Monoclinic Al2B5N7 from first principles

The starting structure is that of BN (F-43m), with 2/7 of the B replaced by Al in one ordered arrangement.

We optimised the atoms and lattice with plane-wave HSE06 in our DFT code, keeping the symmetry. For comparison we relaxed it with the machine-learned potential PET-OMat-S and r2SCAN+rVV10 (our DFT code).

Computing times, on virtual CPUs of a shared AMD EPYC server
Method | k-points | One run
HSE06 (our DFT code) | 8×8×5 | 77 s on 4 CPUs
HSE06 (VASP) | 3×3×2 | not given
r2SCAN (our DFT code) | 8×8×5 | 80 s on 1 CPU
HLE17 (VASP) | 8×8×5 | not given
r2SCAN+rVV10 (our DFT code) | 8×8×5 | 31 s on 1 CPU
DD-r2SCANH (VASP) | 4×4×3 | not given
PET-OMat-S | n/a | under 1 s on 1 CPU
One run is the wall time to compute the 14-atom cell from scratch, at fixed geometry with those k-points, plus any analysis of its bands, orbitals and charges, which differs between methods. One run of DD-r2SCANH (VASP) leaves out the run for its permittivity. Semilocal runs correct the energies, forces and stresses of HSE06 (VASP) for a coarse k-mesh, and a single run's time leaves them out.

The hardness isn't simulated, but is estimated as 0.151 times the shear modulus, by Teter's empirical rule. In tests on known covalent crystals, that was typically within 20% of the measured hardness, and at times 50% off. It leaves out the hardening of real samples by alloying, dopants and other defects.

{"space_group": "C2 (No. 5)", "abc_angstrom": [8.594, 3.826, 6.014], "angles": [90, 97.45, 90], "sites": [["B", "4c", 0.4316, 0.4308, 0.296], ["B", "4c", 0.1391, 0.4395, 0.4316], ["B", "2a", 0, 0.4096, 0], ["N", "2b", 0, 0.1798, 0.5], ["N", "4c", 0.2929, 0.2209, 0.3824], ["N", "4c", 0.0579, 0.6448, 0.223], ["N", "4c", 0.3752, 0.666, 0.0873], ["Al", "4c", 0.2134, 0.9283, 0.1572]]}

At 0 K, PBEsol in our DFT code finds no imaginary vibration at the zone centre.

Property | Method and value
Formation energy (eV/atom) | HSE06 gives −1.094, PET-OMat-S gives −1.074, r2SCAN+rVV10 gives −1.215
Bulk modulus (GPa) | PET-OMat-S gives 293
Vickers hardness estimate (GPa) | PET-OMat-S gives 33.8
Shear modulus (GPa) | PET-OMat-S gives 224